Relaxed structures: C28H32CdO9

In C28H32CdO9, every Cd atom was replaced by Zn or Hg. Each began in the structure of C28H32CdO9, and the atoms and the lattice relaxed within its symmetry.

C28H32ZnO9 (C2), relaxed in r2SCAN+D3(BJ) (our DFT code):
{"group": "C2", "cell": {"a": 29.467, "b": 5.728, "c": 7.366, "beta": 95.65}, "sites": [["C", "4c", 0.0534, 0.32, 0.1693], ["C", "4c", 0.0716, 0.4024, 0.508], ["C", "4c", 0.0774, 0.4789, 0.314], ["C", "4c", 0.127, 0.5077, 0.2787], ["C", "4c", 0.1401, 0.7109, 0.1888], ["C", "4c", 0.1429, 0.1916, 0.8542], ["C", "4c", 0.1597, 0.342, 0.3312], ["C", "4c", 0.1845, 0.7475, 0.1567], ["C", "4c", 0.2023, 0.9647, 0.7515], ["C", "4c", 0.2058, 0.3747, 0.2987], ["C", "4c", 0.2151, 0.7543, 0.6699], ["C", "4c", 0.2187, 0.583, 0.2113], ["C", "4c", 0.235, 0.1252, 0.814], ["C", "4c", 0.2403, 0.2104, 0.3537], ["H", "4c", 0.0183, 0.9925, 0.4311], ["H", "4c", 0.0307, 0.7909, 0.7322], ["H", "4c", 0.0357, 0.3964, 0.532], ["H", "4c", 0.0457, 0.6369, 0.9123], ["H", "4c", 0.0613, 0.6498, 0.2895], ["H", "4c", 0.0861, 0.2301, 0.5366], ["H", "4c", 0.0888, 0.5256, 0.6043], ["H", "4c", 0.1062, 0.178, 0.8546], ["H", "4c", 0.1144, 0.8409, 0.1465], ["H", "4c", 0.1508, 0.1831, 0.3998], ["H", "4c", 0.1515, 0.3512, 0.7842], ["H", "4c", 0.1588, 0.1981, 0.9941], ["H", "4c", 0.1885, 0.6319, 0.6228], ["H", "4c", 0.1945, 0.906, 0.0921], ["H", "4c", 0.2264, 0.2864, 0.879], ["H", "4c", 0.2311, 0.0493, 0.4172], ["O", "2b", 0, 0.8888, 0.5], ["O", "4c", 0.0369, 0.1254, 0.2193], ["O", "4c", 0.0393, 0.797, 0.8635], ["O", "4c", 0.0498, 0.3775, 0.0051], ["O", "4c", 0.157, 0.99, 0.7618], ["Zn", "2a", 0, 0.0063, 0]]}

C28H32HgO9 (C2), relaxed in rVV10 (our DFT code):
{"group": "C2", "cell": {"a": 29.9, "b": 5.663, "c": 7.623, "beta": 92.54}, "sites": [["C", "4c", 0.0569, 0.3316, 0.2077], ["C", "4c", 0.0756, 0.3878, 0.5353], ["C", "4c", 0.0817, 0.4804, 0.3491], ["C", "4c", 0.1305, 0.5084, 0.3023], ["C", "4c", 0.1417, 0.1984, 0.8769], ["C", "4c", 0.143, 0.7128, 0.2082], ["C", "4c", 0.163, 0.3415, 0.3482], ["C", "4c", 0.1868, 0.7499, 0.1662], ["C", "4c", 0.2009, 0.9685, 0.7609], ["C", "4c", 0.2084, 0.3752, 0.3063], ["C", "4c", 0.2132, 0.7567, 0.6748], ["C", "4c", 0.2209, 0.5853, 0.2153], ["C", "4c", 0.2334, 0.1288, 0.8182], ["C", "4c", 0.2427, 0.211, 0.3566], ["H", "4c", 0.0193, 0.965, 0.4341], ["H", "4c", 0.0342, 0.7693, 0.7168], ["H", "4c", 0.0399, 0.38, 0.564], ["H", "4c", 0.0514, 0.6449, 0.8991], ["H", "4c", 0.0663, 0.6567, 0.3366], ["H", "4c", 0.0897, 0.2103, 0.5541], ["H", "4c", 0.0925, 0.5071, 0.6302], ["H", "4c", 0.1053, 0.1843, 0.8809], ["H", "4c", 0.1174, 0.8432, 0.1712], ["H", "4c", 0.1509, 0.3635, 0.8114], ["H", "4c", 0.1544, 0.1817, 0.4196], ["H", "4c", 0.1567, 0.1988, 0.0112], ["H", "4c", 0.1868, 0.6345, 0.6316], ["H", "4c", 0.1964, 0.9095, 0.098], ["H", "4c", 0.2249, 0.2913, 0.8856], ["H", "4c", 0.2337, 0.0489, 0.423], ["Hg", "2a", 0, 0.0347, 0], ["O", "2b", 0, 0.8576, 0.5], ["O", "4c", 0.0423, 0.1253, 0.252], ["O", "4c", 0.0491, 0.796, 0.8335], ["O", "4c", 0.0507, 0.4098, 0.0537], ["O", "4c", 0.1558, 0.995, 0.7802]]}

C28H32HgO9 (C2), relaxed in r2SCAN+D3(BJ) (our DFT code):
{"group": "C2", "cell": {"a": 29.772, "b": 5.693, "c": 7.518, "beta": 91.0}, "sites": [["C", "4c", 0.056, 0.3482, 0.2127], ["C", "4c", 0.0736, 0.3682, 0.5448], ["C", "4c", 0.0809, 0.4765, 0.3627], ["C", "4c", 0.1298, 0.5048, 0.3138], ["C", "4c", 0.1424, 0.708, 0.2192], ["C", "4c", 0.1431, 0.194, 0.8851], ["C", "4c", 0.1621, 0.3401, 0.3573], ["C", "4c", 0.1862, 0.7459, 0.1741], ["C", "4c", 0.202, 0.966, 0.7661], ["C", "4c", 0.2075, 0.3742, 0.3113], ["C", "4c", 0.2144, 0.7559, 0.6793], ["C", "4c", 0.2201, 0.5826, 0.2196], ["C", "4c", 0.2343, 0.1257, 0.8191], ["C", "4c", 0.2417, 0.211, 0.3573], ["H", "4c", 0.0187, 0.9717, 0.431], ["H", "4c", 0.0338, 0.7851, 0.7177], ["H", "4c", 0.0379, 0.3617, 0.575], ["H", "4c", 0.0505, 0.6713, 0.9008], ["H", "4c", 0.0663, 0.6527, 0.3607], ["H", "4c", 0.0869, 0.1902, 0.5546], ["H", "4c", 0.0905, 0.4753, 0.6457], ["H", "4c", 0.1069, 0.1805, 0.8929], ["H", "4c", 0.1169, 0.8367, 0.1841], ["H", "4c", 0.1522, 0.355, 0.8152], ["H", "4c", 0.1536, 0.1816, 0.4293], ["H", "4c", 0.158, 0.1994, 0.0188], ["H", "4c", 0.1881, 0.6346, 0.6392], ["H", "4c", 0.1958, 0.9046, 0.1058], ["H", "4c", 0.2259, 0.2866, 0.8874], ["H", "4c", 0.2327, 0.0503, 0.4245], ["Hg", "2a", 0, 0.0682, 0], ["O", "2b", 0, 0.8658, 0.5], ["O", "4c", 0.0403, 0.1422, 0.246], ["O", "4c", 0.0478, 0.8173, 0.8333], ["O", "4c", 0.051, 0.4414, 0.0642], ["O", "4c", 0.1573, 0.9914, 0.7906]]}

C28H32ZnO9 (C2), held on the lattice of C28H32CdO9, relaxed in HSE06+D3 (VASP):
{"group": "C2", "cell": {"a": 29.788, "b": 5.685, "c": 7.635, "beta": 94.15}, "sites": [["C", "4c", 0.0536, 0.3211, 0.1679], ["C", "4c", 0.0713, 0.3966, 0.4946], ["C", "4c", 0.0779, 0.4746, 0.3078], ["C", "4c", 0.127, 0.5026, 0.2715], ["C", "4c", 0.1402, 0.7047, 0.1813], ["C", "4c", 0.1438, 0.1988, 0.8452], ["C", "4c", 0.1593, 0.3399, 0.3257], ["C", "4c", 0.1843, 0.7431, 0.1512], ["C", "4c", 0.2038, 0.968, 0.7512], ["C", "4c", 0.2051, 0.3746, 0.2952], ["C", "4c", 0.2167, 0.7582, 0.6692], ["C", "4c", 0.2181, 0.5816, 0.2083], ["C", "4c", 0.2359, 0.1257, 0.8145], ["C", "4c", 0.2391, 0.2128, 0.3527], ["H", "4c", 0.0171, 0.9907, 0.4278], ["H", "4c", 0.0321, 0.7883, 0.7383], ["H", "4c", 0.0358, 0.3978, 0.5207], ["H", "4c", 0.046, 0.6365, 0.9137], ["H", "4c", 0.0625, 0.6483, 0.2875], ["H", "4c", 0.0844, 0.2203, 0.5214], ["H", "4c", 0.089, 0.5173, 0.5867], ["H", "4c", 0.1075, 0.1828, 0.8458], ["H", "4c", 0.115, 0.8329, 0.137], ["H", "4c", 0.1504, 0.1821, 0.3953], ["H", "4c", 0.1523, 0.359, 0.7758], ["H", "4c", 0.1583, 0.2104, 0.9805], ["H", "4c", 0.1906, 0.6372, 0.6208], ["H", "4c", 0.1942, 0.9014, 0.0857], ["H", "4c", 0.227, 0.2869, 0.8789], ["H", "4c", 0.2299, 0.0522, 0.417], ["O", "2b", 0, 0.8875, 0.5], ["O", "4c", 0.0355, 0.1281, 0.214], ["O", "4c", 0.0388, 0.7955, 0.8646], ["O", "4c", 0.0509, 0.3826, 0.0105], ["O", "4c", 0.1589, 0.9955, 0.7596], ["Zn", "2a", 0, 0.0122, 0]]}

C28H32ZnO9 (C2), held on the lattice of C28H32CdO9, relaxed in rVV10 (our DFT code):
{"group": "C2", "cell": {"a": 29.853, "b": 5.654, "c": 7.616, "beta": 94.26}, "sites": [["C", "4c", 0.0539, 0.3173, 0.1718], ["C", "4c", 0.0717, 0.3977, 0.5011], ["C", "4c", 0.0781, 0.476, 0.3118], ["C", "4c", 0.1275, 0.5048, 0.2748], ["C", "4c", 0.1406, 0.7094, 0.1835], ["C", "4c", 0.1424, 0.2015, 0.8502], ["C", "4c", 0.1599, 0.3389, 0.3287], ["C", "4c", 0.185, 0.7477, 0.152], ["C", "4c", 0.2026, 0.9674, 0.7507], ["C", "4c", 0.2059, 0.3734, 0.2973], ["C", "4c", 0.2154, 0.7549, 0.6679], ["C", "4c", 0.219, 0.5838, 0.209], ["C", "4c", 0.2349, 0.1278, 0.8146], ["C", "4c", 0.2401, 0.2092, 0.3546], ["H", "4c", 0.018, 0.984, 0.4297], ["H", "4c", 0.0316, 0.7885, 0.7336], ["H", "4c", 0.036, 0.3945, 0.5263], ["H", "4c", 0.047, 0.637, 0.9109], ["H", "4c", 0.0624, 0.6512, 0.2904], ["H", "4c", 0.0858, 0.2211, 0.5288], ["H", "4c", 0.0889, 0.5228, 0.5937], ["H", "4c", 0.106, 0.1864, 0.8497], ["H", "4c", 0.1152, 0.8394, 0.1397], ["H", "4c", 0.151, 0.1789, 0.3985], ["H", "4c", 0.1515, 0.3643, 0.7821], ["H", "4c", 0.1572, 0.2079, 0.9867], ["H", "4c", 0.1892, 0.6323, 0.6195], ["H", "4c", 0.1949, 0.9077, 0.0857], ["H", "4c", 0.2261, 0.2909, 0.8797], ["H", "4c", 0.2308, 0.0465, 0.4189], ["O", "2b", 0, 0.8778, 0.5], ["O", "4c", 0.0364, 0.1196, 0.2203], ["O", "4c", 0.0408, 0.7993, 0.8607], ["O", "4c", 0.0503, 0.3775, 0.0118], ["O", "4c", 0.1572, 0.9945, 0.76], ["Zn", "2a", 0, 0.0096, 0]]}

C28H32ZnO9 (C2), held on the lattice of C28H32CdO9, relaxed in r2SCAN+D3(BJ) (our DFT code):
{"group": "C2", "cell": {"a": 29.709, "b": 5.639, "c": 7.591, "beta": 94.23}, "sites": [["C", "4c", 0.0535, 0.3192, 0.17], ["C", "4c", 0.0717, 0.3959, 0.498], ["C", "4c", 0.0779, 0.4758, 0.3098], ["C", "4c", 0.1272, 0.5042, 0.2726], ["C", "4c", 0.1405, 0.708, 0.1816], ["C", "4c", 0.1432, 0.1987, 0.8494], ["C", "4c", 0.1596, 0.3392, 0.3272], ["C", "4c", 0.1848, 0.7466, 0.1512], ["C", "4c", 0.203, 0.9669, 0.7513], ["C", "4c", 0.2055, 0.3738, 0.2965], ["C", "4c", 0.2159, 0.7555, 0.6683], ["C", "4c", 0.2187, 0.5834, 0.2087], ["C", "4c", 0.2352, 0.1272, 0.8148], ["C", "4c", 0.2397, 0.2102, 0.3542], ["H", "4c", 0.0176, 0.9863, 0.4299], ["H", "4c", 0.0313, 0.7905, 0.7383], ["H", "4c", 0.0362, 0.393, 0.5241], ["H", "4c", 0.046, 0.6408, 0.9142], ["H", "4c", 0.0624, 0.6508, 0.2892], ["H", "4c", 0.0856, 0.2195, 0.524], ["H", "4c", 0.0891, 0.519, 0.5907], ["H", "4c", 0.1068, 0.1843, 0.8491], ["H", "4c", 0.1151, 0.8374, 0.1375], ["H", "4c", 0.1507, 0.18, 0.3969], ["H", "4c", 0.1523, 0.36, 0.7807], ["H", "4c", 0.1579, 0.2069, 0.9854], ["H", "4c", 0.1898, 0.6337, 0.6194], ["H", "4c", 0.1948, 0.9061, 0.0856], ["H", "4c", 0.2264, 0.2893, 0.8803], ["H", "4c", 0.2303, 0.0484, 0.4188], ["O", "2b", 0, 0.8811, 0.5], ["O", "4c", 0.0357, 0.1244, 0.2179], ["O", "4c", 0.0392, 0.8012, 0.8647], ["O", "4c", 0.0502, 0.3796, 0.0112], ["O", "4c", 0.1579, 0.9929, 0.7613], ["Zn", "2a", 0, 0.0173, 0]]}
